Relaxed structures: RuCoAg2

The amount of Mg in RuCoAg2 was varied, by putting it in place of one Ag atom (next to 9 Ag and 3 Ru) in cells of 32 and 8 atoms. In each cell the atoms and the lattice relaxed.

RuCoAg2 (P-3m1), spin-polarized, relaxed in PBEsol (VASP):
{"group": "P-3m1", "cell": {"a": 2.695, "c": 18.203}, "sites": [["Ag", "2d", "1/3", "2/3", 0.1715], ["Ag", "2d", "1/3", "2/3", 0.4325], ["Co", "2d", "1/3", "2/3", 0.9514], ["Ru", "2d", "1/3", "2/3", 0.6979]]}

Mg substituting for Ag (next to 9 Ag and 3 Ru) in RuCoAg2 (P-3m1), 6.25% Mg, spin-polarized, relaxed in r2SCAN (VASP):
{"group": "P3m1", "cell": {"a": 5.474, "c": 18.402}, "sites": [["Ag", "1a", 0, 0, 0.1671], ["Ag", "1c", "2/3", "1/3", 0.5676], ["Ag", "1c", "2/3", "1/3", 0.826], ["Ag", "3d", 0.0005, 0.5003, 0.4328], ["Ag", "3d", 0.1665, 0.3329, 0.5666], ["Ag", "3d", 0.1666, 0.3332, 0.8298], ["Ag", "3d", 0.5001, 0.0001, 0.1731], ["Co", "1a", 0, 0, 0.9555], ["Co", "1c", "2/3", "1/3", 0.052], ["Co", "3d", 0.1772, 0.3543, 0.0467], ["Co", "3d", 0.5093, 0.0186, 0.9513], ["Mg", "1a", 0, 0, 0.4284], ["Ru", "1a", 0, 0, 0.6975], ["Ru", "1c", "2/3", "1/3", 0.3041], ["Ru", "3d", 0.002, 0.501, 0.6977], ["Ru", "3d", 0.1648, 0.3296, 0.3027]]}

Mg substituting for Ag (next to 9 Ag and 3 Ru) in RuCoAg2 (P-3m1), 6.25% Mg, spin-polarized, relaxed in PBEsol (VASP):
{"group": "P3m1", "cell": {"a": 5.389, "c": 18.196}, "sites": [["Ag", "1a", 0, 0, 0.1704], ["Ag", "1c", "2/3", "1/3", 0.5675], ["Ag", "1c", "2/3", "1/3", 0.8284], ["Ag", "3d", 0.0006, 0.5003, 0.4326], ["Ag", "3d", 0.1667, 0.3333, 0.8285], ["Ag", "3d", 0.1667, 0.3334, 0.5669], ["Ag", "3d", 0.5001, 0.0002, 0.1722], ["Co", "1a", 0, 0, 0.9516], ["Co", "1c", "2/3", "1/3", 0.049], ["Co", "3d", 0.168, 0.336, 0.0488], ["Co", "3d", 0.5007, 0.0014, 0.9513], ["Mg", "1a", 0, 0, 0.4305], ["Ru", "1a", 0, 0, 0.6971], ["Ru", "1c", "2/3", "1/3", 0.3042], ["Ru", "3d", 0.0008, 0.5004, 0.6978], ["Ru", "3d", 0.1638, 0.3277, 0.3024]]}

Mg substituting for Ag (next to 9 Ag and 3 Ru) in RuCoAg2 (P-3m1), 25% Mg, spin-polarized, relaxed in r2SCAN (VASP):
8
Lattice="2.7537 0 0 -1.3769 2.3848 0 0 0 18.1205" pbc="T T T"
Co 1.377 0.795 0.894
Ag 0 1.59 3.155
Ru 1.377 0.795 5.582
Mg 0 1.59 7.795
Ag 1.377 0.795 10.193
Ru 0 1.59 12.597
Ag 1.377 0.795 15.002
Co 0 1.59 17.263

Mg substituting for Ag (next to 9 Ag and 3 Ru) in RuCoAg2 (P-3m1), 25% Mg, spin-polarized, relaxed in PBEsol (VASP):
8
Lattice="2.7216 0 0 -1.3608 2.357 0 0 0 17.8661" pbc="T T T"
Co 1.361 0.786 0.892
Ag 0 1.571 3.114
Ru 1.361 0.786 5.489
Mg 0 1.571 7.685
Ag 1.361 0.786 10.06
Ru 0 1.571 12.427
Ag 1.361 0.786 14.789
Co 0 1.571 17.009
